Relaxed structures: MgInAlO4

In MgInAlO4, one Al atom in 4 was replaced by Si, Ge or Hg. All runs used one cell of 28 atoms, in which the atoms and the lattice relaxed.

Ge substituting for Al in MgInAlO4 (R3m), 1 in 4, relaxed in PBEsol:
{"group": "R3m", "cell": {"a": 6.636, "c": 25.262}, "sites": [["Al", "9b", 0.0028, 0.5014, 0.7877], ["Ge", "3a", 0, 0, 0.7879], ["In", "3a", 0, 0, 0.0037], ["In", "9b", 0.0028, 0.5014, 0.0023], ["Mg", "3a", 0, 0, 0.2147], ["Mg", "9b", 0.0046, 0.5023, 0.216], ["O", "3a", 0, 0, 0.1231], ["O", "3a", 0, 0, 0.2936], ["O", "3a", 0, 0, 0.7137], ["O", "3a", 0, 0, 0.8633], ["O", "9b", 0.0002, 0.5001, 0.8615], ["O", "9b", 0.0023, 0.5012, 0.1237], ["O", "9b", 0.1667, 0.3333, 0.6279], ["O", "9b", 0.1674, 0.3347, 0.0477]]}

Hg substituting for Al in MgInAlO4 (R3m), 1 in 4, spin-polarized, relaxed in PBEsol (doubtful):
{"group": "R3m", "cell": {"a": 6.709, "c": 25.17}, "sites": [["Al", "9b", 0.1669, 0.3337, 0.5454], ["Hg", "3a", 0, 0, 0.2124], ["In", "3a", 0, 0, 0.997], ["In", "9b", 0.1693, 0.3386, 0.3316], ["Mg", "3a", 0, 0, 0.7851], ["Mg", "9b", 0.1714, 0.3428, 0.1183], ["O", "3a", 0, 0, 0.1296], ["O", "3a", 0, 0, 0.2934], ["O", "3a", 0, 0, 0.7056], ["O", "3a", 0, 0, 0.8774], ["O", "9b", 0.1671, 0.3342, 0.0388], ["O", "9b", 0.1684, 0.3367, 0.6206], ["O", "9b", 0.17, 0.34, 0.4698], ["O", "9b", 0.1892, 0.3783, 0.2086]]}
